Orthorhombic K4Pd3AuPb4 from first principles

This crystal was derived from NaAuPb (Fmmm; itself made from Na2Au by substitution) by replacing 75% of the Au by Pd in an ordered pattern, then replacing Na by K.

Method
PBEsol: plane-wave DFT, gave the structure
SevenNet-0: machine-learned potential, relaxed for itself

Computing times, on virtual CPUs of a shared Intel Xeon (Granite Rapids) server
Method | k-points | One run
PBEsol | 5×5×6 | 4.2 min on 1 CPU
r2SCAN | 5×5×6 | 4.8 min on 1 CPU
SevenNet-0 | n/a | under 1 s on 1 CPU
One run is the wall time to compute the 12-atom cell from scratch, at fixed geometry with those k-points, plus any analysis of its bands, orbitals and charges, which differs between methods.

The density of states is a broadened average over interpolated bands, and can be 20% or more from the value at the Fermi level itself.

Structure
data_K4Pd3AuPb4
_symmetry_space_group_name_H-M 'C222'
_symmetry_Int_Tables_number 21
_cell_length_a 9.314
_cell_length_b 11.604
_cell_length_c 5.686
_cell_angle_alpha 90
_cell_angle_beta 90
_cell_angle_gamma 90
loop_
_atom_site_label
_atom_site_fract_x
_atom_site_fract_y
_atom_site_fract_z
K1 0.0821 0.2497 0.7498
Pd1 0 0.5 0
Pd2 0 0 0.5
Pd3 0 0.5 0.5
Au1 0 0 0
Pb1 0.2562 0.077 0.255

Properties
Formation energy (eV/atom): PBEsol gives −0.213, SevenNet-0 gives −0.224
Volume per atom (Å³): PBEsol gives 25.61, SevenNet-0 gives 27.22
Bulk modulus (GPa): SevenNet-0 gives 29
Density of states within 0.4 eV of E_F (states/eV per atom): PBEsol gives 0.37

It has no band gap in PBEsol, and the states at the Fermi level are mainly Pb p and Pd d.

Stability
At 0 K, SevenNet-0 finds no imaginary vibration in a supercell of 24 atoms.